Trigonal MgInCoCl6 from first principles

MgInCoCl6 was derived from MgInVF6 (P312) by replacing F by Cl, then replacing V by Co.

We optimised the atoms and lattice with plane-wave r2SCAN in VASP, keeping the symmetry. We then ran the hybrid HSE06 (VASP) on the result. For comparison we relaxed it with PBEsol (VASP) and the machine-learned potential MACE-MPA-0.

Computing times, on virtual CPUs of a shared Intel Xeon server
Method | k-points | One run
r2SCAN (VASP) | 6×6×5 | not given
r2SCAN (GPAW) | 6×6×5 | 7 min on 6 CPUs
PBEsol (VASP) | 6×6×5 | not given
MS-B86bl (VASP) | 6×6×5 | not given
HSE12s (VASP) | 3×3×3 | not given
HSE06 (VASP) | 6×6×6 | not given
MACE-MPA-0 | n/a | under 1 s on 1 CPU
One run is the wall time to compute the 9-atom cell from scratch, at fixed geometry with those k-points, plus any analysis of its bands, orbitals and charges, which differs between methods. HSE06 (VASP) takes its exact exchange from every second k-point along each axis.

The properties listed below are for a state with no moment on Co.

The crystal is trigonal, P312 (No. 149), with a = 6.196 Å, c = 6.763 Å. Its sites are Cl 6l (0.3598, 0.3148, 0.196); Mg 1a (0, 0, 0); Co 1e (2/3, 1/3, 0); In 1d (1/3, 2/3, 1/2). Mg has 6 Cl at 2.49 Å; In has 6 Cl at 3.06 Å; Co has 6 Cl at 2.27 Å.

Band gap (eV): r2SCAN gives 0.70, HSE06 gives 1.44, PBEsol gives 0.32
Formation energy (eV/atom): r2SCAN gives −1.287, PBEsol gives −1.105, MACE-MPA-0 gives −1.175
Volume per atom (Å³): r2SCAN gives 24.98, PBEsol gives 23.73, MACE-MPA-0 gives 25.40
Bulk modulus (GPa): MACE-MPA-0 gives 18
Harmonic-mean electron mass (m_e): r2SCAN gives 1.980, PBEsol gives 1.666
Harmonic-mean hole mass (m_e): r2SCAN gives 0.44, PBEsol gives 0.34

In r2SCAN the gap is indirect; the valence edge is mainly Cl p and In s; the conduction edge is mainly Co d. PBEsol+DMFT in the program w2dynamics has no result, as its moments came out too far above those with which the cell was relaxed.

At 0 K, MACE-MPA-0 finds no imaginary vibration in a supercell of 72 atoms.